Relaxed structures: MgCd2Hg2Te5

In MgCd2Hg2Te5, every Cd atom was replaced by Mn, Zn or Pb. Each began in the structure of MgCd2Hg2Te5, and the atoms and the lattice relaxed within its symmetry.

MgCd2Hg2Te5 (Cm), relaxed in r2SCAN (VASP):
{"group": "Cm", "cell": {"a": 15.341, "b": 4.641, "c": 11.332, "beta": 119.59}, "sites": [["Cd", "2a", 0.0005, 0, 0.0006], ["Cd", "2a", 0.3999, 0, 0.5978], ["Hg", "2a", 0.0991, 0.5, 0.3991], ["Hg", "2a", 0.2008, 0, 0.8022], ["Mg", "2a", 0.301, 0.5, 0.2017], ["Te", "2a", 0.1027, 0.5, 0.1495], ["Te", "2a", 0.1996, 0, 0.5506], ["Te", "2a", 0.3013, 0.5, 0.9549], ["Te", "2a", 0.3964, 0, 0.3449], ["Te", "2a", 0.4987, 0.5, 0.7488]]}

MgCd2Hg2Te5 (Cm), relaxed in PBEsol (VASP):
{"group": "Cm", "cell": {"a": 15.214, "b": 4.604, "c": 11.237, "beta": 119.6}, "sites": [["Cd", "2a", 0.1, 0.5, 0.4013], ["Cd", "2a", 0.4998, 0.5, 0.9998], ["Hg", "2a", 0.2996, 0.5, 0.1985], ["Hg", "2a", 0.4003, 0, 0.6006], ["Mg", "2a", 0.1991, 0, 0.7984], ["Te", "2a", 0.0011, 0, 0.251], ["Te", "2a", 0.1022, 0.5, 0.653], ["Te", "2a", 0.1991, 0, 0.0469], ["Te", "2a", 0.3002, 0.5, 0.4496], ["Te", "2a", 0.3987, 0, 0.851]]}

MgMn2Hg2Te5 (Cm), spin-polarized, relaxed in PBEsol (VASP):
{"group": "Cm", "cell": {"a": 14.854, "b": 4.55, "c": 11.033, "beta": 119.55}, "sites": [["Hg", "2a", 0.1002, 0.5, 0.3953], ["Hg", "2a", 0.1996, 0, 0.8013], ["Mg", "2a", 0.2997, 0.5, 0.2046], ["Mn", "2a", 0.4039, 0, 0.6055], ["Mn", "2a", 0.5, 0.5, 0.9965], ["Te", "2a", 0.0915, 0.5, 0.1336], ["Te", "2a", 0.2071, 0, 0.5506], ["Te", "2a", 0.3072, 0.5, 0.9569], ["Te", "2a", 0.3979, 0, 0.3587], ["Te", "2a", 0.493, 0.5, 0.7471]]}

MgZn2Hg2Te5 (Cm), relaxed in PBEsol (VASP):
{"group": "Cm", "cell": {"a": 14.794, "b": 4.464, "c": 10.943, "beta": 119.3}, "sites": [["Hg", "2a", 0.1003, 0.5, 0.3901], ["Hg", "2a", 0.1986, 0, 0.8011], ["Mg", "2a", 0.3005, 0.5, 0.2082], ["Te", "2a", 0.0898, 0.5, 0.1267], ["Te", "2a", 0.2085, 0, 0.551], ["Te", "2a", 0.3093, 0.5, 0.9599], ["Te", "2a", 0.4011, 0, 0.3664], ["Te", "2a", 0.4923, 0.5, 0.7474], ["Zn", "2a", 0.403, 0, 0.6079], ["Zn", "2a", 0.4966, 0.5, 0.9912]]}

MgMn2Hg2Te5 (Cm), held on the lattice of MgCd2Hg2Te5, spin-polarized, relaxed in r2SCAN (VASP):
{"group": "Cm", "cell": {"a": 15.34, "b": 4.641, "c": 11.332, "beta": 119.58}, "sites": [["Hg", "2a", 0.3001, 0.5, 0.1983], ["Hg", "2a", 0.4006, 0, 0.6039], ["Mg", "2a", 0.2001, 0, 0.7965], ["Mn", "2a", 0.0003, 0, 0.0026], ["Mn", "2a", 0.098, 0.5, 0.3978], ["Te", "2a", 0.0051, 0, 0.2521], ["Te", "2a", 0.1027, 0.5, 0.6458], ["Te", "2a", 0.1939, 0, 0.0425], ["Te", "2a", 0.2949, 0.5, 0.4491], ["Te", "2a", 0.4042, 0, 0.8615]]}

MgMn2Hg2Te5 (Cm), held on the lattice of MgCd2Hg2Te5, spin-polarized, relaxed in PBEsol (VASP):
{"group": "Cm", "cell": {"a": 15.214, "b": 4.604, "c": 11.237, "beta": 119.6}, "sites": [["Hg", "2a", 0.3006, 0.5, 0.1992], ["Hg", "2a", 0.3998, 0, 0.6043], ["Mg", "2a", 0.2007, 0, 0.7959], ["Mn", "2a", 0.0013, 0, 0.0043], ["Mn", "2a", 0.0973, 0.5, 0.3956], ["Te", "2a", 0.0058, 0, 0.2522], ["Te", "2a", 0.1008, 0.5, 0.6406], ["Te", "2a", 0.1929, 0, 0.0437], ["Te", "2a", 0.2927, 0.5, 0.449], ["Te", "2a", 0.4081, 0, 0.8653]]}
